Relaxed structures: Mo5Ag

One point defect at a time was put into Mo5Ag: Mo vacancy (site 2 of 3); Ag-on-Mo antisite (site 3 of 3). The perfect cell has 36 atoms. Its lattice was held, and the atoms relaxed.

A neutral Mo vacancy (site 2 of 3) in Mo5Ag (C2/m), 36-atom cell, relaxed in r2SCAN (doubtful: the result may have an error that comes from the set-up or the analysis):
35
Lattice="4.733 -6.7264 -0.0235 -4.733 -6.7264 0.0235 -3.1115 0 -8.9539" pbc="T T T"
Mo -6.162 -8.995 -8.935
Mo -1.409 -6.726 -8.925
Mo -6.162 -4.458 -8.935
Ag -7.75 -6.726 -8.792
Mo -3.166 -11.149 -6.84
Mo -3.168 -6.726 -6.847
Mo -3.166 -2.304 -6.84
Mo -4.686 -9.032 -6.727
Mo 0.018 -6.726 -6.718
Mo -4.686 -4.421 -6.727
Mo -1.543 -8.98 -6.592
Mo -1.543 -4.473 -6.592
Ag -1.561 -11.257 -4.518
Mo -3.232 -8.967 -4.502
Ag -1.572 -6.726 -4.463
Mo 1.411 -6.726 -4.513
Mo -3.232 -4.486 -4.502
Ag -1.561 -2.196 -4.518
Mo 0.099 -8.964 -4.434
Mo -4.553 -6.726 -4.413
Mo 0.099 -4.489 -4.434
Mo 3.164 -6.726 -2.402
Mo -1.588 -8.977 -2.336
Mo -1.588 -4.475 -2.336
Mo 1.608 -8.963 -2.245
Mo -3.18 -6.726 -2.228
Mo 1.608 -4.49 -2.245
Mo 0.015 -11.199 -2.136
Mo 0.041 -6.726 -2.128
Mo 0.015 -2.254 -2.136
Ag 0.003 -8.927 -0.021
Mo 3.104 -8.949 -0.048
Mo -1.709 -6.726 0.008
Ag 0.003 -4.526 -0.021
Mo 3.104 -4.504 -0.048

A neutral Mo vacancy (site 2 of 3) in Mo5Ag (C2/m), 36-atom cell, relaxed in PBEsol (doubtful: the result may have an error that comes from the set-up or the analysis):
35
Lattice="4.7054 -6.6883 -0.0207 -4.7054 -6.6883 0.0207 -3.0983 0 -8.8723" pbc="T T T"
Mo -6.133 -8.949 -8.853
Mo -6.133 -4.428 -8.853
Mo -1.404 -6.688 -8.845
Ag -7.691 -6.688 -8.689
Mo -3.148 -11.096 -6.773
Mo -3.159 -6.688 -6.781
Mo -3.148 -2.28 -6.773
Mo -4.673 -8.961 -6.666
Mo 0.013 -6.688 -6.652
Mo -4.673 -4.416 -6.666
Mo -1.535 -8.93 -6.54
Mo -1.535 -4.446 -6.54
Ag -1.555 -11.189 -4.473
Mo -3.218 -8.918 -4.47
Mo 1.42 -6.688 -4.491
Mo -3.218 -4.459 -4.47
Ag -1.555 -2.188 -4.473
Mo 0.097 -8.913 -4.396
Mo -4.544 -6.688 -4.381
Ag -1.569 -6.688 -4.417
Mo 0.097 -4.464 -4.396
Mo 3.147 -6.688 -2.364
Mo -1.583 -8.926 -2.318
Mo -1.583 -4.451 -2.318
Mo 1.598 -8.909 -2.224
Mo -3.164 -6.688 -2.201
Mo 1.598 -4.468 -2.224
Mo 0.017 -11.134 -2.121
Mo 0.039 -6.688 -2.107
Mo 0.017 -2.242 -2.121
Ag -0.002 -8.873 -0.021
Mo 3.093 -8.895 -0.044
Mo -1.701 -6.688 0.003
Ag -0.002 -4.504 -0.021
Mo 3.093 -4.482 -0.044

A neutral Ag-on-Mo antisite (site 3 of 3) in Mo5Ag (C2/m), 36-atom cell, relaxed in r2SCAN (doubtful: the result may have an error that comes from the set-up or the analysis):
{"group": "C2/m", "cell": {"a": 9.466, "b": 13.453, "c": 9.479, "beta": 108.88}, "sites": [["Ag", "2d", 0, 0.5, 0.5], ["Ag", "4i", 0.2493, 0.5, 0.7466], ["Ag", "8j", 0.2477, 0.1678, 0.7521], ["Mo", "2a", 0, 0, 0], ["Mo", "4g", 0, 0.3318, 0], ["Mo", "4h", 0, 0.1653, 0.5], ["Mo", "4i", 0.075, 0, 0.7532], ["Mo", "4i", 0.0769, 0.5, 0.2413], ["Mo", "4i", 0.1675, 0.5, 0.0087], ["Mo", "4i", 0.1695, 0, 0.5165], ["Mo", "8j", 0.0707, 0.3347, 0.7505], ["Mo", "8j", 0.0745, 0.1667, 0.2515], ["Mo", "8j", 0.1693, 0.1668, 0.014], ["Mo", "8j", 0.1719, 0.3267, 0.5103]]}

A neutral Ag-on-Mo antisite (site 3 of 3) in Mo5Ag (C2/m), 36-atom cell, relaxed in PBEsol (doubtful: the result may have an error that comes from the set-up or the analysis):
{"group": "C2/m", "cell": {"a": 9.411, "b": 13.377, "c": 9.398, "beta": 109.0}, "sites": [["Ag", "2d", 0, 0.5, 0.5], ["Ag", "4i", 0.2497, 0.5, 0.7465], ["Ag", "8j", 0.2476, 0.168, 0.7521], ["Mo", "2a", 0, 0, 0], ["Mo", "4g", 0, 0.3317, 0], ["Mo", "4h", 0, 0.1655, 0.5], ["Mo", "4i", 0.0755, 0, 0.7537], ["Mo", "4i", 0.0774, 0.5, 0.2415], ["Mo", "4i", 0.1671, 0.5, 0.0078], ["Mo", "4i", 0.1694, 0, 0.5163], ["Mo", "8j", 0.0706, 0.3349, 0.7502], ["Mo", "8j", 0.0747, 0.1667, 0.2521], ["Mo", "8j", 0.1692, 0.1668, 0.0141], ["Mo", "8j", 0.1716, 0.3273, 0.5102]]}
